Triclinic CsHg2TlTeSe3 from first principles

This crystal was built from CsHg2InTe4 (I222) by replacing In by Tl, then replacing 75% of the Te by Se in an ordered pattern.

Method
r2SCAN: meta-GGA DFT (VASP), gave the structure
HSE06: hybrid DFT (VASP), at the r2SCAN geometry
PBEsol: plane-wave DFT (VASP), relaxed for itself

Computing times, on virtual CPUs of a shared Intel Xeon server
Method | k-points | One run
r2SCAN (VASP) | 4×4×4 | 4.4 min on 2 CPUs
PBEsol (VASP) | 4×4×4 | 3.7 min on 1 CPU
CAM-B3LYP (VASP) | 2×2×2 | 2.2 min on 4 CPUs
HSE06 (VASP) | 2×2×2 | 2.2 min on 4 CPUs
One run is the wall time to compute the 8-atom cell from scratch, at fixed geometry with those k-points, plus any analysis of its bands, orbitals and charges, which differs between methods.

Spin-orbit coupling is left out of the properties listed below, though the crystal holds Hg, Te and Tl. Optical values are for the mean permittivity over polarisations, from direct transitions, broadened by 0.1 eV or more, and lack excitons, local fields and phonons. They have a k-mesh of their own (6×6×6), which can leave them a few per cent off. For HSE06 they come from the transitions of r2SCAN, all moved by the difference between the direct gaps, which can jump by a few tenths of an eV where that gap changes its k-point or its bands. The onset of absorption is not the band gap. In tests on known crystals, it was typically 23% too low in PBEsol and 8% too low in r2SCAN, but 9% too high with the hybrid HSE06. In tests on transparent crystals, the index at 589 nm was typically 11% too high in PBEsol and 6% too high in r2SCAN, and 3 or 4% off with the hybrid HSE06.

Structure
The crystal is triclinic (P1). Its primitive cell in POSCAR format:
CsHg2TlTeSe3
1.0
-3.5485 4.4081 4.7375
3.6321 -4.4386 4.8276
3.4646 4.3712 -4.7655
Tl Se Te Cs Hg
1 3 1 1 2
Direct
0.4911 0.5012 0.0016
0.5095 0.5676 0.4066
0.1575 0.1068 0.607
0.477 0.8699 0.0234
0.8567 0.4509 0.9597
0.0084 0.005 0.0086
0.664 0.1595 0.4764
0.3358 0.8391 0.5165

Properties
Property | r2SCAN | HSE06 | PBEsol
Band gap (eV) | 1.54 | 2.04 | 1.17
Formation energy (eV/atom) | −0.514 | n/a | −0.383
Volume per atom (Å³) | 37.24 | n/a | 35.09
Onset of strong absorption (10 per μm), in eV | 2.05 | 2.53 | 1.75
Reflectance at 589 nm (%) | 32.1 | 24.2 | 34.5

In r2SCAN the gap is direct; the valence edge is mainly Se p and Te p. CAM-B3LYP typically makes a semiconductor's gap 2.5 eV too wide. The hybrid CAM-B3LYP in the program VASP disagrees on the band gap, giving 4.49 eV.

Stability
At 0 K, PBEsol finds no imaginary vibration at the zone centre. Its r2SCAN energy of mixing from CsHg2TlTe4 and CsHg2TlSe4 in the I222 structure is +5 meV/atom.